Relaxed structures from a DFT study of Pd on B's site in BN (P63/mmc)

They can include metastable forms and reference structures, such as a clean host or a free molecule. Learned potentials proposed many of the starting structures, and made any amorphous part.

A periodic cell (B99N100Pd, charge -3), relaxed in r2SCAN+rVV10:
200
Lattice="12.5026 0 0 6.2513 10.8276 0 0 0 13.0573" pbc="T T T"
Pd 12.501 1.246 0.224
N 12.486 7.199 1.531
N 6.235 0.7 1.64
N 3.732 5.032 1.644
N 6.235 5.032 1.642
N 8.739 5.032 1.64
N 11.239 5.03 1.597
N 13.735 5.031 1.593
B 9.995 5.744 1.576
B 14.979 5.745 1.581
B 4.981 5.756 1.636
B 7.489 5.755 1.633
B 12.487 5.752 1.575
N 4.982 7.195 1.638
N 7.488 7.194 1.633
N 9.992 7.19 1.555
N 14.979 7.19 1.566
B 8.743 7.916 1.633
B 11.237 7.918 1.56
B 13.735 7.919 1.564
B 16.228 7.916 1.637
N 11.242 9.359 1.602
N 13.731 9.36 1.602
B 12.486 10.085 1.614
N 3.761 0.702 1.734
N 8.71 0.703 1.73
B 4.987 1.421 1.682
B 7.483 1.421 1.681
N 4.98 2.869 1.671
N 7.489 2.87 1.672
B 3.71 3.583 1.73
B 6.234 3.586 1.652
B 8.76 3.583 1.731
B 6.235 7.938 1.668
N 8.756 9.341 1.713
N 16.217 9.342 1.707
N 6.235 9.358 1.735
B 9.988 10.087 1.681
B 14.985 10.088 1.678
N 1.302 0.672 1.847
N 11.169 0.674 1.835
B 2.469 1.401 1.837
B 10.002 1.403 1.834
B 7.504 10.116 1.773
B 17.469 10.117 1.766
N 2.472 2.881 1.903
N 10 2.883 1.908
B 11.268 3.623 2.042
B 13.708 3.624 2.035
N 12.491 3.156 2.643
B 12.504 2.901 4.225
N 12.508 1.44 4.68
B 1.233 0.738 4.766
B 11.282 0.738 4.771
N 2.507 1.449 4.85
B 2.493 2.9 4.848
N 11.242 3.619 4.771
N 13.775 3.619 4.756
B 11.256 5.036 4.845
B 13.763 5.036 4.84
N 12.509 5.777 4.831
B 3.746 0.734 4.89
B 6.258 0.731 4.917
B 8.77 0.734 4.895
N 10.009 1.449 4.858
N 5.008 1.451 4.932
N 7.508 1.451 4.935
B 5.004 2.896 4.944
B 7.511 2.896 4.947
B 10.022 2.9 4.859
B 3.758 5.057 4.939
B 6.258 5.059 4.943
B 8.759 5.058 4.941
N 5.01 5.781 4.946
N 7.506 5.782 4.945
N 10.005 5.782 4.933
N 15.013 5.782 4.933
B 5.01 7.225 4.929
B 7.507 7.225 4.928
B 10.007 7.221 4.914
B 12.51 7.213 4.867
B 15.013 7.221 4.915
N 6.259 7.943 4.932
N 8.758 7.946 4.93
N 11.259 7.945 4.893
N 13.76 7.944 4.894
N 16.262 7.945 4.931
B 6.258 9.394 4.894
B 8.751 9.395 4.903
B 11.256 9.39 4.894
B 13.764 9.39 4.896
B 16.268 9.394 4.906
N 7.506 10.109 4.898
N 10.008 10.111 4.907
N 12.51 10.112 4.901
N 15.011 10.111 4.911
N 17.512 10.109 4.901
N 3.761 3.618 4.956
N 6.258 3.617 4.955
N 8.754 3.618 4.961
N 1.24 0.714 8.121
N 3.74 0.713 8.142
N 8.74 0.713 8.144
N 11.241 0.714 8.123
B 2.487 1.435 8.129
B 9.994 1.435 8.131
B 12.491 1.436 8.113
N 2.489 2.879 8.128
N 9.991 2.879 8.129
N 12.491 2.879 8.115
B 3.737 3.599 8.145
B 8.743 3.599 8.144
B 11.244 3.599 8.112
B 13.739 3.598 8.112
N 11.242 5.045 8.123
N 13.742 5.045 8.123
B 9.993 5.765 8.137
B 12.492 5.765 8.123
B 14.99 5.766 8.138
N 9.991 7.21 8.145
N 12.491 7.21 8.136
N 14.991 7.21 8.147
B 8.741 7.933 8.148
B 11.241 7.932 8.141
B 13.741 7.932 8.143
B 16.242 7.934 8.149
N 6.24 9.376 8.141
N 8.741 9.376 8.142
N 11.241 9.375 8.147
N 13.741 9.375 8.148
N 16.241 9.376 8.144
B 7.49 10.101 8.136
B 9.99 10.098 8.143
B 14.993 10.098 8.145
B 17.493 10.101 8.137
N 6.24 0.713 8.157
B 4.989 1.434 8.153
B 7.492 1.434 8.153
N 4.99 2.878 8.16
N 7.491 2.878 8.16
B 6.24 3.599 8.163
N 3.739 5.045 8.153
N 6.24 5.044 8.167
N 8.741 5.045 8.152
B 4.989 5.767 8.159
B 7.491 5.766 8.159
N 4.99 7.21 8.157
N 7.491 7.21 8.156
B 6.24 7.935 8.152
B 12.491 10.097 8.15
N 12.507 1.464 11.179
B 3.753 0.733 11.419
B 6.256 0.729 11.43
B 8.759 0.733 11.416
N 2.524 1.459 11.395
N 5.01 1.452 11.422
N 7.502 1.452 11.421
N 9.988 1.459 11.388
B 2.512 2.892 11.403
B 5.008 2.893 11.432
B 7.505 2.893 11.43
B 10.002 2.892 11.397
B 12.508 2.896 11.393
N 3.763 3.619 11.413
N 6.256 3.616 11.433
N 8.75 3.619 11.409
N 11.248 3.622 11.378
N 13.768 3.622 11.382
B 3.759 5.058 11.423
B 6.257 5.058 11.431
B 8.755 5.058 11.419
B 11.255 5.055 11.41
B 13.762 5.054 11.413
N 5.008 5.779 11.42
N 7.505 5.779 11.418
N 10.004 5.781 11.407
N 12.508 5.78 11.404
N 15.012 5.781 11.411
B 5.007 7.223 11.406
B 7.506 7.223 11.405
B 10.005 7.223 11.41
B 12.508 7.221 11.413
B 15.011 7.223 11.414
N 6.257 7.938 11.378
N 8.757 7.941 11.394
N 11.257 7.945 11.404
N 13.759 7.945 11.406
N 16.259 7.941 11.397
B 6.257 9.388 11.373
B 8.748 9.391 11.398
B 11.254 9.392 11.42
B 13.762 9.392 11.421
B 16.267 9.391 11.398
N 7.509 10.098 11.363
N 10.008 10.111 11.412
N 12.508 10.111 11.419
N 15.007 10.111 11.412
N 17.506 10.097 11.36
B 1.246 0.742 11.493
B 11.266 0.741 11.488

A periodic cell (B99N100Pd, charge -2, atomic moments summing to 0.9 μB), relaxed in r2SCAN+rVV10:
200
Lattice="12.5026 0 0 6.2513 10.8276 0 0 0 13.0573" pbc="T T T"
N 1.322 0.655 1.206
N 12.482 2.98 1.299
B 2.488 1.407 1.363
N 2.502 2.889 1.361
B 13.716 3.618 1.359
N 3.773 0.718 1.545
B 3.731 3.6 1.497
B 11.275 3.618 1.522
N 3.748 5.055 1.542
N 13.758 5.082 1.467
B 12.499 5.781 1.538
B 15 5.782 1.524
B 7.52 10.127 1.506
N 6.252 0.721 1.607
N 8.734 0.72 1.598
B 5.001 1.441 1.582
B 7.501 1.443 1.609
N 4.998 2.888 1.57
N 7.498 2.889 1.641
B 6.247 3.607 1.614
N 6.248 5.053 1.62
N 8.748 5.056 1.634
N 11.239 5.083 1.565
B 4.995 5.776 1.596
B 7.5 5.777 1.631
B 10 5.783 1.625
N 4.998 7.218 1.61
N 7.5 7.218 1.634
N 10.003 7.222 1.649
N 12.502 7.228 1.589
N 15.001 7.224 1.558
B 11.252 7.943 1.628
B 13.751 7.944 1.578
B 16.25 7.944 1.57
B 6.249 7.957 1.633
N 6.252 9.384 1.645
N 8.768 9.365 1.627
N 11.258 9.383 1.63
N 13.748 9.384 1.589
N 16.24 9.373 1.573
B 10.003 10.105 1.603
B 12.502 10.107 1.609
B 15.001 10.107 1.589
N 10.001 2.891 1.684
B 8.764 3.603 1.655
B 8.754 7.941 1.651
B 17.493 10.118 1.744
B 10.01 1.429 1.769
N 11.136 0.651 2.046
Pd 12.813 1.569 2.903
B 1.243 0.715 4.837
B 3.75 0.726 4.901
B 6.253 0.724 4.891
B 8.755 0.724 4.931
N 2.514 1.448 4.932
N 5.007 1.446 4.901
N 7.503 1.445 4.909
B 2.506 2.888 4.92
B 5.004 2.888 4.895
B 7.503 2.889 4.903
B 10.003 2.892 4.939
B 12.497 2.882 4.857
N 3.757 3.612 4.911
N 6.254 3.61 4.897
N 8.749 3.612 4.923
N 11.242 3.618 4.928
N 13.763 3.617 4.927
B 13.757 5.049 4.887
B 3.753 5.054 4.888
B 6.253 5.053 4.891
B 8.753 5.053 4.9
B 11.252 5.051 4.891
N 5.004 5.774 4.894
N 7.502 5.773 4.901
N 10.001 5.776 4.9
N 12.504 5.776 4.881
N 15.008 5.777 4.886
B 5.004 7.217 4.902
B 7.503 7.216 4.906
B 10.003 7.217 4.891
B 12.504 7.216 4.872
B 15.006 7.218 4.879
N 6.253 7.933 4.932
N 8.754 7.935 4.912
N 11.254 7.94 4.886
N 13.755 7.941 4.88
N 16.256 7.939 4.904
B 8.75 9.381 4.908
B 11.251 9.386 4.882
B 13.756 9.385 4.886
B 16.259 9.384 4.931
N 7.505 10.086 4.948
N 10.005 10.105 4.898
N 12.505 10.107 4.889
N 15.006 10.106 4.921
B 11.244 0.716 4.998
N 9.998 1.446 4.992
B 6.258 9.379 4.954
N 17.505 10.099 4.998
N 12.497 1.44 5.081
N 2.501 2.887 8.147
B 3.75 3.608 8.148
B 13.753 3.608 8.148
N 3.752 5.053 8.147
N 13.754 5.053 8.146
B 12.504 5.774 8.149
B 15.003 5.774 8.147
N 12.504 7.218 8.149
N 1.251 0.721 8.162
N 3.752 0.721 8.155
N 6.252 0.721 8.159
N 8.752 0.721 8.174
N 11.253 0.721 8.179
B 2.5 1.442 8.152
B 5.001 1.442 8.155
B 7.503 1.442 8.166
B 10.004 1.443 8.175
B 12.504 1.444 8.167
N 5.002 2.887 8.152
N 7.502 2.887 8.164
N 10.003 2.887 8.171
N 12.504 2.887 8.159
B 6.252 3.608 8.157
B 8.754 3.608 8.165
B 11.255 3.608 8.161
N 6.252 5.052 8.156
N 8.753 5.053 8.161
N 11.253 5.053 8.155
B 5.001 5.774 8.153
B 7.503 5.774 8.159
B 10.004 5.774 8.157
N 5.002 7.218 8.159
N 7.503 7.218 8.162
N 10.003 7.218 8.156
N 15.004 7.218 8.151
B 6.252 7.941 8.165
B 8.753 7.941 8.16
B 11.253 7.94 8.153
B 13.753 7.94 8.152
B 16.254 7.94 8.161
N 6.252 9.383 8.173
N 8.753 9.383 8.162
N 11.254 9.383 8.154
N 13.754 9.383 8.159
N 16.254 9.383 8.171
B 7.502 10.107 8.164
B 10.002 10.105 8.156
B 12.503 10.105 8.157
B 15.004 10.105 8.169
B 17.505 10.106 8.175
B 3.748 0.723 11.411
B 6.253 0.722 11.422
B 8.757 0.722 11.447
N 2.503 1.443 11.391
N 5.003 1.443 11.4
N 7.503 1.443 11.429
N 10.004 1.443 11.445
N 12.502 1.442 11.401
B 2.5 2.884 11.395
B 5.002 2.887 11.4
B 7.505 2.887 11.433
B 10.007 2.886 11.444
B 12.504 2.88 11.445
N 3.754 3.608 11.371
N 6.254 3.608 11.41
N 8.753 3.608 11.431
N 11.252 3.608 11.409
N 13.755 3.608 11.382
B 3.753 5.05 11.388
B 11.254 5.047 11.416
B 13.754 5.047 11.392
B 6.254 5.052 11.416
B 8.754 5.051 11.43
N 5.004 5.773 11.398
N 7.503 5.773 11.419
N 10.003 5.773 11.416
N 12.504 5.773 11.393
N 15.006 5.773 11.378
B 5.004 7.218 11.416
B 7.503 7.218 11.426
B 10.002 7.216 11.422
B 12.504 7.215 11.408
B 15.006 7.216 11.402
N 6.253 7.938 11.419
N 8.753 7.938 11.418
N 11.254 7.939 11.412
N 13.755 7.939 11.401
N 16.256 7.939 11.409
B 6.254 9.386 11.436
B 8.749 9.385 11.422
B 11.252 9.384 11.42
B 13.756 9.383 11.422
B 16.259 9.385 11.437
N 7.503 10.102 11.412
N 10.003 10.104 11.412
N 12.504 10.104 11.416
N 15.005 10.104 11.427
N 17.506 10.105 11.439
B 1.247 0.723 11.462
B 11.26 0.725 11.45

A periodic cell (B99N100Pd, atomic moments summing to 0.8 μB), relaxed in r2SCAN+rVV10:
200
Lattice="12.5026 0 0 6.2513 10.8276 0 0 0 13.0573" pbc="T T T"
N 11.189 0.685 1.302
N 8.738 0.727 1.425
B 9.985 1.457 1.414
N 16.25 9.37 1.423
B 15.005 10.107 1.45
B 17.506 10.085 1.417
B 7.493 1.45 1.524
N 11.243 5.088 1.545
B 16.254 7.931 1.519
N 13.76 9.389 1.536
N 6.251 0.725 1.578
B 4.999 1.444 1.634
N 7.495 2.891 1.573
N 9.993 2.898 1.567
B 6.243 3.609 1.623
B 8.746 3.615 1.574
N 6.248 5.051 1.631
N 8.748 5.058 1.592
N 13.754 5.067 1.637
B 4.996 5.769 1.618
B 7.499 5.774 1.606
B 9.997 5.788 1.556
B 12.505 5.788 1.585
B 15.002 5.775 1.614
N 5 7.212 1.567
N 7.504 7.214 1.593
N 10.008 7.223 1.562
N 12.509 7.23 1.572
N 15.005 7.218 1.564
B 6.252 7.933 1.574
B 8.76 7.931 1.56
B 11.259 7.946 1.567
B 13.759 7.945 1.558
N 6.256 9.371 1.573
N 8.776 9.361 1.558
N 11.264 9.386 1.582
B 10.013 10.103 1.602
B 12.509 10.11 1.566
N 3.761 0.717 1.66
N 4.994 2.887 1.664
B 3.735 3.601 1.716
B 11.24 3.651 1.674
N 3.747 5.048 1.652
B 7.529 10.075 1.69
B 2.498 1.428 1.837
N 2.488 2.882 1.837
B 13.737 3.62 1.822
N 1.359 0.609 2.006
N 12.461 3.043 1.98
Pd 12.146 1.241 2.873
B 6.251 0.721 4.894
B 8.747 0.721 4.929
N 5.003 1.444 4.923
N 7.503 1.444 4.9
B 5.001 2.888 4.927
B 7.501 2.888 4.911
N 6.252 3.609 4.906
N 8.752 3.61 4.938
B 3.75 5.054 4.925
B 6.25 5.053 4.903
B 8.751 5.055 4.919
N 5 5.776 4.905
N 7.5 5.775 4.905
N 10 5.776 4.921
N 12.501 5.777 4.939
N 15.003 5.778 4.921
B 5 7.218 4.911
B 7.502 7.217 4.92
B 10.001 7.219 4.904
B 12.5 7.22 4.895
B 15.001 7.22 4.892
N 6.251 7.941 4.94
N 8.751 7.939 4.922
N 11.251 7.941 4.891
N 13.752 7.941 4.88
N 16.253 7.942 4.9
B 11.252 9.383 4.896
B 13.75 9.383 4.878
B 16.249 9.381 4.933
N 10.002 10.105 4.941
N 12.502 10.106 4.881
N 15.004 10.107 4.902
B 3.757 0.72 4.968
N 10.004 1.446 5.004
B 2.506 2.891 5.02
B 10 2.898 5.005
N 3.752 3.611 4.957
B 11.251 5.06 4.968
B 13.754 5.06 4.966
B 6.259 9.377 5.011
B 8.756 9.38 4.971
N 17.506 10.106 5.015
B 1.278 0.713 5.089
B 11.243 0.716 5.085
N 2.51 1.446 5.052
N 12.517 1.453 5.105
B 12.509 2.917 5.086
N 11.251 3.616 5.053
N 13.758 3.618 5.05
N 7.506 10.102 5.058
N 1.251 0.722 8.21
N 3.751 0.722 8.194
N 6.252 0.722 8.166
N 8.752 0.722 8.168
N 11.253 0.722 8.189
B 2.502 1.444 8.21
B 5.001 1.444 8.182
B 7.501 1.444 8.17
B 10.001 1.444 8.189
B 12.503 1.444 8.215
N 2.501 2.888 8.208
N 5.001 2.888 8.181
N 7.502 2.887 8.17
N 10.002 2.888 8.189
N 12.503 2.888 8.209
B 3.751 3.61 8.191
B 6.251 3.609 8.173
B 8.751 3.61 8.18
B 11.252 3.61 8.201
B 13.754 3.61 8.209
N 3.751 5.053 8.178
N 6.252 5.053 8.169
N 8.752 5.053 8.174
N 11.253 5.053 8.189
N 13.753 5.053 8.192
B 5.001 5.774 8.171
B 7.502 5.775 8.172
B 10.002 5.775 8.18
B 12.503 5.775 8.185
B 15.003 5.775 8.18
N 5.001 7.218 8.167
N 7.502 7.218 8.173
N 10.002 7.218 8.173
N 12.503 7.219 8.168
N 15.003 7.218 8.163
B 6.252 7.939 8.178
B 8.752 7.94 8.18
B 11.253 7.94 8.171
B 13.753 7.94 8.163
B 16.253 7.939 8.167
N 6.252 9.384 8.189
N 8.752 9.384 8.19
N 11.253 9.384 8.169
N 13.753 9.384 8.156
N 16.254 9.384 8.167
B 7.502 10.105 8.201
B 10.003 10.106 8.187
B 12.503 10.106 8.164
B 15.003 10.105 8.166
B 17.504 10.105 8.188
B 1.249 0.722 11.435
B 3.75 0.721 11.442
B 6.251 0.721 11.407
B 8.753 0.722 11.38
B 11.256 0.723 11.403
N 5.001 1.443 11.431
N 7.501 1.443 11.391
N 10.002 1.443 11.385
N 12.504 1.443 11.404
B 5.001 2.886 11.437
B 7.502 2.887 11.408
B 10.003 2.887 11.409
B 12.503 2.884 11.436
N 3.751 3.608 11.448
N 6.251 3.608 11.423
N 8.752 3.608 11.408
N 11.253 3.608 11.426
B 3.751 5.051 11.433
B 6.251 5.052 11.422
B 8.752 5.052 11.416
B 11.253 5.051 11.427
B 13.753 5.051 11.438
N 5.001 5.773 11.419
N 7.501 5.773 11.415
N 10.002 5.774 11.416
N 12.503 5.774 11.423
N 15.003 5.774 11.425
B 5.002 7.217 11.402
B 7.502 7.217 11.413
B 10.002 7.217 11.415
B 12.503 7.217 11.41
B 15.004 7.217 11.401
N 6.252 7.939 11.402
N 8.752 7.939 11.414
N 11.252 7.939 11.408
N 13.753 7.939 11.394
N 16.254 7.939 11.384
B 6.252 9.384 11.404
B 8.751 9.384 11.427
B 11.252 9.383 11.412
B 13.753 9.383 11.385
B 16.255 9.383 11.377
N 7.502 10.105 11.423
N 10.002 10.105 11.426
N 12.503 10.105 11.398
N 15.003 10.105 11.37
N 17.504 10.104 11.381
N 2.501 1.443 11.452
B 2.5 2.886 11.456
N 13.753 3.608 11.451

A periodic cell (B47N48Pd, charge -1, atomic moments summing to 1.7 μB), relaxed in r2SCAN+rVV10:
96
Lattice="3.7508 -6.4965 6.5286 -7.5016 0 6.5286 -5.001 -8.662 0" pbc="T T T"
N 0.008 -1.458 1.545
B -3.727 -9.396 1.588
N -6.361 -7.996 1.554
N -3.619 -8.003 1.555
B 0.01 -2.894 1.603
N -2.506 -1.477 1.645
B -1.254 -0.726 1.579
B -1.247 -5.071 1.726
N -3.742 -3.623 1.719
N -1.239 -3.627 1.661
B -2.494 -2.908 1.66
B -2.463 -7.255 1.757
N -2.489 -5.79 1.871
B -3.74 -5.037 2.026
N -4.992 -5.62 2.518
B -4.975 -5.785 4.284
N -4.972 -7.235 4.67
N -6.233 -5.046 4.712
N -3.711 -5.047 4.704
B -6.206 -7.936 4.789
B -3.739 -7.934 4.787
N -7.468 -7.215 4.83
N -2.475 -7.215 4.83
B -7.461 -5.766 4.826
B -2.483 -5.766 4.823
B -6.224 -3.624 4.829
B -3.719 -3.624 4.831
N -4.972 -2.89 4.833
B -3.727 -12.267 4.911
N -4.971 -11.549 4.931
N -2.475 -11.543 4.907
B -7.469 -10.104 4.92
B -4.974 -10.102 4.905
B -2.477 -10.094 4.914
N -8.723 -9.383 4.906
N -6.221 -9.385 4.903
N -3.724 -9.384 4.895
N -1.222 -9.379 4.929
B -8.708 -7.937 4.883
B -1.232 -7.931 4.9
N 0.027 -7.215 4.926
B 0.021 -5.772 4.925
N -1.221 -5.048 4.929
N 1.276 -5.05 4.904
B -1.225 -3.606 4.932
N -2.472 -2.886 4.931
B -4.966 -1.452 4.885
Pd -1.238 -13.237 7.207
N -3.745 -7.963 8.111
B -4.99 -7.241 8.122
B -2.497 -7.244 8.132
N -4.999 -5.799 8.131
B -6.248 -5.073 8.143
B -3.752 -5.08 8.133
N -6.243 -3.632 8.142
N -6.244 -12.298 8.212
B -7.489 -11.576 8.18
N -9.976 -10.146 8.198
N -7.485 -10.134 8.194
N -4.99 -10.131 8.201
N -2.499 -10.118 8.237
B -8.734 -9.41 8.221
B -6.237 -9.411 8.181
B -3.744 -9.405 8.163
B -1.244 -9.401 8.218
N -6.23 -7.967 8.164
N -1.25 -7.964 8.154
B -7.473 -7.242 8.219
B 0.002 -7.242 8.195
N -7.493 -5.796 8.191
N -2.508 -5.802 8.152
B -1.261 -5.081 8.217
N -3.738 -3.639 8.163
B -4.988 -2.915 8.163
B -3.769 -13.75 8.279
B -4.987 -11.575 8.265
N -8.701 -7.968 8.287
N -0.032 -5.802 8.269
N -3.744 -12.286 8.398
B -2.493 -11.533 8.554
B -7.455 -14.445 11.429
N -8.722 -13.717 11.441
N -6.216 -13.713 11.424
B -8.722 -12.253 11.441
B -6.215 -12.268 11.444
N -7.468 -11.542 11.446
N -3.723 -9.379 11.443
B -3.72 -7.941 11.439
N -4.973 -7.217 11.435
N -2.468 -7.218 11.416
B -4.987 -5.782 11.436
N -4.973 -11.545 11.455
B -7.473 -10.096 11.463
B -4.97 -10.103 11.457
N -6.223 -9.378 11.465
B -6.227 -7.937 11.457

A periodic cell (B99N100Pd, charge -2, atomic moments summing to 0.8 μB), relaxed in r2SCAN+rVV10:
200
Lattice="12.5026 0 0 6.2513 10.8276 0 0 0 13.0573" pbc="T T T"
Pd 12.386 1.826 0.587
N 1.33 0.666 1.546
N 12.486 7.203 1.528
N 3.734 5.034 1.63
N 6.236 5.035 1.635
N 8.737 5.035 1.641
N 11.235 5.042 1.585
N 13.736 5.041 1.559
B 4.982 5.757 1.623
B 7.488 5.758 1.624
B 9.991 5.753 1.579
B 12.487 5.759 1.557
B 14.981 5.75 1.563
N 4.983 7.197 1.605
N 7.487 7.199 1.6
N 9.991 7.197 1.56
N 14.981 7.194 1.554
B 6.234 7.936 1.602
B 8.742 7.919 1.613
B 11.237 7.921 1.567
B 13.735 7.921 1.562
B 16.23 7.916 1.61
N 6.233 9.364 1.594
N 11.242 9.361 1.614
N 13.731 9.361 1.61
B 7.495 10.104 1.605
B 12.486 10.086 1.633
N 3.761 0.699 1.735
N 6.235 0.701 1.666
B 2.488 1.415 1.728
B 4.99 1.424 1.699
B 7.479 1.424 1.705
N 4.985 2.871 1.674
N 7.487 2.871 1.687
B 3.721 3.587 1.708
B 6.236 3.591 1.659
B 8.75 3.588 1.738
N 8.751 9.349 1.662
N 16.218 9.344 1.67
B 9.991 10.086 1.671
B 14.982 10.086 1.681
B 17.471 10.102 1.701
N 8.707 0.7 1.753
N 11.152 0.654 1.835
N 2.48 2.879 1.832
B 9.983 1.404 1.858
N 9.988 2.882 1.906
B 13.712 3.623 1.931
B 11.259 3.63 1.977
N 12.496 3.117 2.539
B 12.506 2.89 4.189
N 12.508 1.435 4.627
B 1.235 0.735 4.744
B 11.277 0.735 4.749
N 11.244 3.618 4.694
N 13.772 3.619 4.678
N 2.504 1.449 4.803
N 10.009 1.449 4.835
B 2.492 2.901 4.794
B 10.021 2.9 4.818
B 11.255 5.037 4.796
B 13.76 5.038 4.788
N 12.507 5.777 4.789
B 12.508 7.214 4.848
B 3.746 0.733 4.866
B 6.256 0.732 4.911
B 8.768 0.734 4.888
N 5.005 1.451 4.915
N 7.507 1.451 4.928
B 5.002 2.896 4.925
B 7.51 2.897 4.936
N 3.757 3.617 4.92
N 6.256 3.617 4.943
N 8.755 3.617 4.938
B 3.754 5.058 4.911
B 6.256 5.06 4.927
B 8.758 5.058 4.919
N 5.007 5.782 4.925
N 7.505 5.781 4.926
N 10.006 5.78 4.905
N 15.009 5.78 4.901
B 5.007 7.225 4.91
B 7.506 7.225 4.908
B 10.006 7.22 4.895
B 15.009 7.221 4.897
N 6.256 7.944 4.907
N 8.756 7.945 4.91
N 11.257 7.945 4.88
N 13.758 7.945 4.882
N 16.259 7.945 4.916
B 6.256 9.393 4.874
B 8.751 9.393 4.883
B 11.255 9.39 4.886
B 13.761 9.39 4.892
B 16.265 9.393 4.897
N 7.505 10.109 4.867
N 10.006 10.111 4.89
N 12.507 10.112 4.897
N 15.009 10.112 4.906
N 17.511 10.109 4.885
N 1.239 0.714 8.124
N 3.739 0.713 8.139
N 8.74 0.714 8.146
N 11.241 0.714 8.129
B 2.487 1.436 8.123
B 4.989 1.435 8.146
B 7.49 1.435 8.149
B 9.992 1.436 8.13
B 12.491 1.438 8.113
N 2.489 2.879 8.125
N 9.991 2.879 8.132
N 12.491 2.879 8.12
B 3.737 3.6 8.137
B 8.742 3.6 8.141
B 11.243 3.6 8.117
B 13.739 3.599 8.113
N 3.739 5.045 8.145
N 8.741 5.044 8.148
N 11.241 5.045 8.123
N 13.741 5.045 8.121
B 9.992 5.765 8.133
B 12.491 5.765 8.12
B 14.99 5.766 8.132
N 9.991 7.21 8.14
N 12.491 7.211 8.133
N 14.991 7.21 8.142
B 6.239 7.933 8.147
B 8.741 7.932 8.142
B 11.241 7.932 8.136
B 13.741 7.932 8.137
B 16.241 7.933 8.145
N 6.239 9.376 8.14
N 8.74 9.376 8.141
N 11.241 9.376 8.144
N 13.741 9.376 8.147
N 16.241 9.376 8.145
B 7.489 10.099 8.13
B 9.99 10.098 8.138
B 12.491 10.097 8.146
B 14.992 10.098 8.143
B 17.492 10.099 8.133
N 6.24 0.713 8.153
N 4.989 2.878 8.153
N 7.49 2.879 8.156
B 6.24 3.6 8.155
N 6.24 5.044 8.16
B 4.989 5.766 8.152
B 7.491 5.766 8.152
N 4.989 7.21 8.153
N 7.49 7.21 8.152
B 1.265 0.728 11.432
B 3.755 0.732 11.428
B 6.256 0.73 11.438
B 8.758 0.732 11.439
N 2.51 1.456 11.409
N 5.007 1.452 11.432
N 7.505 1.452 11.435
N 10.002 1.455 11.425
N 12.511 1.454 11.411
B 2.508 2.904 11.416
B 5.007 2.896 11.432
B 7.506 2.896 11.435
B 10.007 2.902 11.424
N 3.762 3.62 11.412
N 6.257 3.618 11.431
N 8.753 3.62 11.416
N 11.246 3.628 11.42
N 13.773 3.631 11.411
B 3.758 5.063 11.414
B 6.257 5.062 11.428
B 8.755 5.063 11.417
B 11.254 5.062 11.416
B 13.763 5.063 11.412
N 5.008 5.784 11.417
N 7.505 5.784 11.417
N 10.002 5.787 11.4
N 12.508 5.785 11.406
N 15.014 5.787 11.396
B 5.007 7.228 11.421
B 7.505 7.228 11.419
B 10.005 7.227 11.408
B 12.508 7.225 11.408
B 15.011 7.228 11.409
N 6.257 7.949 11.415
N 8.755 7.949 11.408
N 11.256 7.949 11.402
N 13.759 7.949 11.402
N 16.26 7.949 11.413
B 6.256 9.393 11.429
B 8.756 9.393 11.419
B 11.256 9.392 11.42
B 13.759 9.392 11.425
B 16.26 9.393 11.433
N 7.507 10.113 11.41
N 10.006 10.114 11.419
N 12.507 10.114 11.423
N 15.008 10.114 11.43
N 17.508 10.112 11.429
B 11.253 0.729 11.462
B 12.514 2.91 11.546

A periodic cell (B47N48Pd, atomic moments summing to 0.8 μB), relaxed in r2SCAN+rVV10:
96
Lattice="3.7508 -6.4965 6.5286 -7.5016 0 6.5286 -5.001 -8.662 0" pbc="T T T"
N -3.685 -7.981 1.276
N -3.754 -3.587 1.499
B -2.507 -2.887 1.493
N -2.526 -1.458 1.485
N -0.005 -1.454 1.542
N -2.498 -5.77 1.555
B -1.252 -5.052 1.566
B -3.747 -5.02 1.649
N -1.255 -3.611 1.556
B -0.005 -2.891 1.557
B -1.28 -0.746 1.628
N -6.363 -8.046 1.926
N -4.967 -5.629 1.962
Pd -4.652 -7.429 2.84
B -5.004 -1.443 4.844
B -3.751 -12.272 4.898
N -5.003 -11.548 4.926
N -2.502 -11.548 4.883
B -7.509 -10.107 4.921
B -2.498 -10.11 4.916
N -8.754 -9.383 4.868
N -1.254 -9.382 4.879
B -8.761 -7.94 4.891
B -1.247 -7.942 4.908
N -0.003 -7.217 4.872
B 0 -5.773 4.891
N -1.253 -5.051 4.918
N 1.248 -5.051 4.877
B -6.256 -3.602 4.909
B -3.754 -3.603 4.927
B -1.254 -3.608 4.918
N -5.003 -2.886 4.878
N -2.503 -2.886 4.906
B -5.011 -10.112 4.982
N -6.258 -9.386 5.007
N -3.756 -9.382 4.985
B -6.283 -7.947 5.032
N -7.513 -7.215 4.976
N -2.504 -7.215 4.983
B -7.51 -5.77 4.956
B -2.501 -5.764 4.979
B -5.011 -5.745 5.04
N -6.259 -5.045 4.994
N -3.752 -5.046 5.011
B -3.742 -7.945 5.058
N -5.019 -7.208 5.065
B -11.252 -9.407 7.929
B -9.984 -7.212 7.942
N -9.996 -10.123 7.963
B -8.75 -9.389 8.01
N -8.736 -7.943 7.981
B -7.501 -11.552 8.141
N -7.504 -10.107 8.114
B -1.259 -9.377 8.093
N -6.252 -7.941 8.141
N -3.758 -7.938 8.148
N -1.266 -7.936 8.088
B -7.497 -7.217 8.085
B -2.508 -7.215 8.134
B -0.014 -7.218 8.079
N -7.503 -5.775 8.115
N -2.51 -5.773 8.142
N -0.018 -5.777 8.142
B -6.256 -5.053 8.132
N -6.254 -3.613 8.102
N -3.753 -3.612 8.127
B -5.001 -2.897 8.068
N -6.252 -12.271 8.18
B -4.993 -11.557 8.235
N -5.004 -10.11 8.194
N -2.51 -10.094 8.161
B -6.251 -9.387 8.152
B -3.756 -9.383 8.17
B -5.005 -7.218 8.162
N -5.008 -5.775 8.153
B -3.756 -5.054 8.152
B -1.257 -5.053 8.153
B -3.756 -13.731 8.316
N -3.747 -12.278 8.342
B -2.493 -11.543 8.334
N -8.755 -13.713 11.349
B -7.507 -14.435 11.366
N -6.254 -13.713 11.374
B -8.753 -12.274 11.384
B -6.255 -12.271 11.392
N -7.504 -11.548 11.38
N -5.005 -11.547 11.425
B -7.502 -10.107 11.391
B -5.003 -10.104 11.403
N -6.253 -9.383 11.382
N -3.753 -9.381 11.396
B -6.251 -7.939 11.387
B -3.753 -7.937 11.371
N -5.003 -7.217 11.374
N -2.502 -7.218 11.351
B -5.001 -5.772 11.381
